Relaxed structures: Cs2AgAuTe2

A uniaxial stress strained Cs2AgAuTe2 along [0001]. Positive strain is tensile. The atoms and the rest of the lattice relaxed, so that the only stress is the imposed one.

Cs2AgAuTe2 (P-6m2), relaxed in LDA (VASP):
{"group": "P-6m2", "cell": {"a": 4.682, "c": 10.83}, "sites": [["Ag", "1a", 0, 0, 0], ["Au", "1d", "1/3", "2/3", 0.5], ["Cs", "2i", "2/3", "1/3", 0.2503], ["Te", "1b", 0, 0, 0.5], ["Te", "1c", "1/3", "2/3", 0]]}

Cs2AgAuTe2 (P-6m2), relaxed in BEEF-vdW (VASP):
{"group": "P-6m2", "cell": {"a": 4.916, "c": 11.442}, "sites": [["Ag", "1a", 0, 0, 0], ["Au", "1d", "1/3", "2/3", 0.5], ["Cs", "2i", "2/3", "1/3", 0.2502], ["Te", "1b", 0, 0, 0.5], ["Te", "1c", "1/3", "2/3", 0]]}

Cs2AgAuTe2 (P-6m2), relaxed in HSE06 (our DFT code):
{"group": "P-6m2", "cell": {"a": 4.789, "c": 11.29}, "sites": [["Ag", "1a", 0, 0, 0], ["Au", "1d", "1/3", "2/3", 0.5], ["Cs", "2i", "2/3", "1/3", 0.2508], ["Te", "1b", 0, 0, 0.5], ["Te", "1c", "1/3", "2/3", 0]]}

Cs2AgAuTe2 (P-6m2), relaxed in r2SCAN50 (our DFT code):
{"group": "P-6m2", "cell": {"a": 4.755, "c": 11.176}, "sites": [["Ag", "1a", 0, 0, 0], ["Au", "1d", "1/3", "2/3", 0.5], ["Cs", "2i", "2/3", "1/3", 0.2508], ["Te", "1b", 0, 0, 0.5], ["Te", "1c", "1/3", "2/3", 0]]}

Cs2AgAuTe2 (P-6m2), -1% uniaxial strain along [0001], relaxed in r2SCAN (our DFT code):
{"group": "P-6m2", "cell": {"a": 4.803, "c": 11.13}, "sites": [["Ag", "1a", 0, 0, 0], ["Au", "1d", "1/3", "2/3", 0.5], ["Cs", "2i", "2/3", "1/3", 0.2503], ["Te", "1b", 0, 0, 0.5], ["Te", "1c", "1/3", "2/3", 0]]}

Cs2AgAuTe2 (P-6m2), -1% uniaxial strain along [0001], relaxed in PBEsol (our DFT code):
{"group": "P-6m2", "cell": {"a": 4.734, "c": 10.952}, "sites": [["Ag", "1a", 0, 0, 0], ["Au", "1d", "1/3", "2/3", 0.5], ["Cs", "2i", "2/3", "1/3", 0.2502], ["Te", "1b", 0, 0, 0.5], ["Te", "1c", "1/3", "2/3", 0]]}

Cs2AgAuTe2 (P-6m2), -1% uniaxial strain along [0001], relaxed in LDA (VASP):
{"group": "P-6m2", "cell": {"a": 4.687, "c": 10.722}, "sites": [["Ag", "1a", 0, 0, 0], ["Au", "1d", "1/3", "2/3", 0.5], ["Cs", "2i", "2/3", "1/3", 0.2503], ["Te", "1b", 0, 0, 0.5], ["Te", "1c", "1/3", "2/3", 0]]}

Cs2AgAuTe2 (P-6m2), -1% uniaxial strain along [0001], relaxed in BEEF-vdW (VASP):
{"group": "P-6m2", "cell": {"a": 4.921, "c": 11.327}, "sites": [["Ag", "1a", 0, 0, 0], ["Au", "1d", "1/3", "2/3", 0.5], ["Cs", "2i", "2/3", "1/3", 0.2502], ["Te", "1b", 0, 0, 0.5], ["Te", "1c", "1/3", "2/3", 0]]}

Cs2AgAuTe2 (P-6m2), -1% uniaxial strain along [0001], relaxed in HSE06 (our DFT code):
{"group": "P-6m2", "cell": {"a": 4.794, "c": 11.179}, "sites": [["Ag", "1a", 0, 0, 0], ["Au", "1d", "1/3", "2/3", 0.5], ["Cs", "2i", "2/3", "1/3", 0.2508], ["Te", "1b", 0, 0, 0.5], ["Te", "1c", "1/3", "2/3", 0]]}

Cs2AgAuTe2 (P-6m2), -1% uniaxial strain along [0001], relaxed in r2SCAN50 (our DFT code):
{"group": "P-6m2", "cell": {"a": 4.761, "c": 11.065}, "sites": [["Ag", "1a", 0, 0, 0], ["Au", "1d", "1/3", "2/3", 0.5], ["Cs", "2i", "2/3", "1/3", 0.2508], ["Te", "1b", 0, 0, 0.5], ["Te", "1c", "1/3", "2/3", 0]]}

Cs2AgAuTe2 (P-6m2), -0.5% uniaxial strain along [0001], relaxed in r2SCAN (our DFT code):
{"group": "P-6m2", "cell": {"a": 4.8, "c": 11.186}, "sites": [["Ag", "1a", 0, 0, 0], ["Au", "1d", "1/3", "2/3", 0.5], ["Cs", "2i", "2/3", "1/3", 0.2503], ["Te", "1b", 0, 0, 0.5], ["Te", "1c", "1/3", "2/3", 0]]}

Cs2AgAuTe2 (P-6m2), -0.5% uniaxial strain along [0001], relaxed in PBEsol (our DFT code):
{"group": "P-6m2", "cell": {"a": 4.732, "c": 11.008}, "sites": [["Ag", "1a", 0, 0, 0], ["Au", "1d", "1/3", "2/3", 0.5], ["Cs", "2i", "2/3", "1/3", 0.2502], ["Te", "1b", 0, 0, 0.5], ["Te", "1c", "1/3", "2/3", 0]]}

Cs2AgAuTe2 (P-6m2), -0.5% uniaxial strain along [0001], relaxed in LDA (VASP):
{"group": "P-6m2", "cell": {"a": 4.684, "c": 10.776}, "sites": [["Ag", "1a", 0, 0, 0], ["Au", "1d", "1/3", "2/3", 0.5], ["Cs", "2i", "2/3", "1/3", 0.2503], ["Te", "1b", 0, 0, 0.5], ["Te", "1c", "1/3", "2/3", 0]]}

Cs2AgAuTe2 (P-6m2), -0.5% uniaxial strain along [0001], relaxed in BEEF-vdW (VASP):
{"group": "P-6m2", "cell": {"a": 4.918, "c": 11.385}, "sites": [["Ag", "1a", 0, 0, 0], ["Au", "1d", "1/3", "2/3", 0.5], ["Cs", "2i", "2/3", "1/3", 0.2502], ["Te", "1b", 0, 0, 0.5], ["Te", "1c", "1/3", "2/3", 0]]}

Cs2AgAuTe2 (P-6m2), -0.5% uniaxial strain along [0001], relaxed in HSE06 (our DFT code):
{"group": "P-6m2", "cell": {"a": 4.792, "c": 11.235}, "sites": [["Ag", "1a", 0, 0, 0], ["Au", "1d", "1/3", "2/3", 0.5], ["Cs", "2i", "2/3", "1/3", 0.2508], ["Te", "1b", 0, 0, 0.5], ["Te", "1c", "1/3", "2/3", 0]]}

Cs2AgAuTe2 (P-6m2), -0.5% uniaxial strain along [0001], relaxed in r2SCAN50 (our DFT code):
{"group": "P-6m2", "cell": {"a": 4.758, "c": 11.121}, "sites": [["Ag", "1a", 0, 0, 0], ["Au", "1d", "1/3", "2/3", 0.5], ["Cs", "2i", "2/3", "1/3", 0.2508], ["Te", "1b", 0, 0, 0.5], ["Te", "1c", "1/3", "2/3", 0]]}

Cs2AgAuTe2 (P-6m2), +0.5% uniaxial strain along [0001], relaxed in r2SCAN (our DFT code):
{"group": "P-6m2", "cell": {"a": 4.794, "c": 11.299}, "sites": [["Ag", "1a", 0, 0, 0], ["Au", "1d", "1/3", "2/3", 0.5], ["Cs", "2i", "2/3", "1/3", 0.2504], ["Te", "1b", 0, 0, 0.5], ["Te", "1c", "1/3", "2/3", 0]]}

Cs2AgAuTe2 (P-6m2), +0.5% uniaxial strain along [0001], relaxed in PBEsol (our DFT code):
{"group": "P-6m2", "cell": {"a": 4.727, "c": 11.118}, "sites": [["Ag", "1a", 0, 0, 0], ["Au", "1d", "1/3", "2/3", 0.5], ["Cs", "2i", "2/3", "1/3", 0.2502], ["Te", "1b", 0, 0, 0.5], ["Te", "1c", "1/3", "2/3", 0]]}

Cs2AgAuTe2 (P-6m2), +0.5% uniaxial strain along [0001], relaxed in LDA (VASP):
{"group": "P-6m2", "cell": {"a": 4.679, "c": 10.884}, "sites": [["Ag", "1a", 0, 0, 0], ["Au", "1d", "1/3", "2/3", 0.5], ["Cs", "2i", "2/3", "1/3", 0.2503], ["Te", "1b", 0, 0, 0.5], ["Te", "1c", "1/3", "2/3", 0]]}

Cs2AgAuTe2 (P-6m2), +0.5% uniaxial strain along [0001], relaxed in BEEF-vdW (VASP):
{"group": "P-6m2", "cell": {"a": 4.913, "c": 11.499}, "sites": [["Ag", "1a", 0, 0, 0], ["Au", "1d", "1/3", "2/3", 0.5], ["Cs", "2i", "2/3", "1/3", 0.2502], ["Te", "1b", 0, 0, 0.5], ["Te", "1c", "1/3", "2/3", 0]]}

Cs2AgAuTe2 (P-6m2), +0.5% uniaxial strain along [0001], relaxed in HSE06 (our DFT code):
{"group": "P-6m2", "cell": {"a": 4.787, "c": 11.348}, "sites": [["Ag", "1a", 0, 0, 0], ["Au", "1d", "1/3", "2/3", 0.5], ["Cs", "2i", "2/3", "1/3", 0.2508], ["Te", "1b", 0, 0, 0.5], ["Te", "1c", "1/3", "2/3", 0]]}

Cs2AgAuTe2 (P-6m2), +0.5% uniaxial strain along [0001], relaxed in r2SCAN50 (our DFT code):
{"group": "P-6m2", "cell": {"a": 4.753, "c": 11.232}, "sites": [["Ag", "1a", 0, 0, 0], ["Au", "1d", "1/3", "2/3", 0.5], ["Cs", "2i", "2/3", "1/3", 0.2508], ["Te", "1b", 0, 0, 0.5], ["Te", "1c", "1/3", "2/3", 0]]}

Cs2AgAuTe2 (P-6m2), +1% uniaxial strain along [0001], relaxed in r2SCAN (our DFT code):
{"group": "P-6m2", "cell": {"a": 4.792, "c": 11.355}, "sites": [["Ag", "1a", 0, 0, 0], ["Au", "1d", "1/3", "2/3", 0.5], ["Cs", "2i", "2/3", "1/3", 0.2504], ["Te", "1b", 0, 0, 0.5], ["Te", "1c", "1/3", "2/3", 0]]}

Cs2AgAuTe2 (P-6m2), +1% uniaxial strain along [0001], relaxed in PBEsol (our DFT code):
{"group": "P-6m2", "cell": {"a": 4.725, "c": 11.174}, "sites": [["Ag", "1a", 0, 0, 0], ["Au", "1d", "1/3", "2/3", 0.5], ["Cs", "2i", "2/3", "1/3", 0.2502], ["Te", "1b", 0, 0, 0.5], ["Te", "1c", "1/3", "2/3", 0]]}

Cs2AgAuTe2 (P-6m2), +1% uniaxial strain along [0001], relaxed in LDA (VASP):
{"group": "P-6m2", "cell": {"a": 4.676, "c": 10.939}, "sites": [["Ag", "1a", 0, 0, 0], ["Au", "1d", "1/3", "2/3", 0.5], ["Cs", "2i", "2/3", "1/3", 0.2503], ["Te", "1b", 0, 0, 0.5], ["Te", "1c", "1/3", "2/3", 0]]}

Cs2AgAuTe2 (P-6m2), +1% uniaxial strain along [0001], relaxed in BEEF-vdW (VASP):
{"group": "P-6m2", "cell": {"a": 4.91, "c": 11.556}, "sites": [["Ag", "1a", 0, 0, 0], ["Au", "1d", "1/3", "2/3", 0.5], ["Cs", "2i", "2/3", "1/3", 0.2503], ["Te", "1b", 0, 0, 0.5], ["Te", "1c", "1/3", "2/3", 0]]}

Cs2AgAuTe2 (P-6m2), +1% uniaxial strain along [0001], relaxed in HSE06 (our DFT code):
{"group": "P-6m2", "cell": {"a": 4.784, "c": 11.405}, "sites": [["Ag", "1a", 0, 0, 0], ["Au", "1d", "1/3", "2/3", 0.5], ["Cs", "2i", "2/3", "1/3", 0.2508], ["Te", "1b", 0, 0, 0.5], ["Te", "1c", "1/3", "2/3", 0]]}

Cs2AgAuTe2 (P-6m2), +1% uniaxial strain along [0001], relaxed in r2SCAN50 (our DFT code):
{"group": "P-6m2", "cell": {"a": 4.75, "c": 11.288}, "sites": [["Ag", "1a", 0, 0, 0], ["Au", "1d", "1/3", "2/3", 0.5], ["Cs", "2i", "2/3", "1/3", 0.2508], ["Te", "1b", 0, 0, 0.5], ["Te", "1c", "1/3", "2/3", 0]]}

Cs2AgAuTe2 (P-6m2), +1% uniaxial strain along [0001], other dimensions held, relaxed in r2SCAN (our DFT code):
{"group": "P-6m2", "cell": {"a": 4.797, "c": 11.355}, "sites": [["Ag", "1a", 0, 0, 0], ["Au", "1d", "1/3", "2/3", 0.5], ["Cs", "2i", "2/3", "1/3", 0.2504], ["Te", "1b", 0, 0, 0.5], ["Te", "1c", "1/3", "2/3", 0]]}

Cs2AgAuTe2 (P-6m2), +1% uniaxial strain along [0001], other dimensions held, relaxed in PBEsol (our DFT code):
{"group": "P-6m2", "cell": {"a": 4.729, "c": 11.174}, "sites": [["Ag", "1a", 0, 0, 0], ["Au", "1d", "1/3", "2/3", 0.5], ["Cs", "2i", "2/3", "1/3", 0.2503], ["Te", "1b", 0, 0, 0.5], ["Te", "1c", "1/3", "2/3", 0]]}

Cs2AgAuTe2 (P-6m2), +1% uniaxial strain along [0001], other dimensions held, relaxed in LDA (VASP):
{"group": "P-6m2", "cell": {"a": 4.682, "c": 10.939}, "sites": [["Ag", "1a", 0, 0, 0], ["Au", "1d", "1/3", "2/3", 0.5], ["Cs", "2i", "2/3", "1/3", 0.2503], ["Te", "1b", 0, 0, 0.5], ["Te", "1c", "1/3", "2/3", 0]]}

Cs2AgAuTe2 (P-6m2), +1% uniaxial strain along [0001], other dimensions held, relaxed in BEEF-vdW (VASP):
{"group": "P-6m2", "cell": {"a": 4.916, "c": 11.556}, "sites": [["Ag", "1a", 0, 0, 0], ["Au", "1d", "1/3", "2/3", 0.5], ["Cs", "2i", "2/3", "1/3", 0.2502], ["Te", "1b", 0, 0, 0.5], ["Te", "1c", "1/3", "2/3", 0]]}

Cs2AgAuTe2 (P-6m2), +1% uniaxial strain along [0001], other dimensions held, relaxed in HSE06 (our DFT code):
{"group": "P-6m2", "cell": {"a": 4.789, "c": 11.405}, "sites": [["Ag", "1a", 0, 0, 0], ["Au", "1d", "1/3", "2/3", 0.5], ["Cs", "2i", "2/3", "1/3", 0.2508], ["Te", "1b", 0, 0, 0.5], ["Te", "1c", "1/3", "2/3", 0]]}

Cs2AgAuTe2 (P-6m2), +1% uniaxial strain along [0001], other dimensions held, relaxed in r2SCAN50 (our DFT code):
{"group": "P-6m2", "cell": {"a": 4.755, "c": 11.288}, "sites": [["Ag", "1a", 0, 0, 0], ["Au", "1d", "1/3", "2/3", 0.5], ["Cs", "2i", "2/3", "1/3", 0.2508], ["Te", "1b", 0, 0, 0.5], ["Te", "1c", "1/3", "2/3", 0]]}
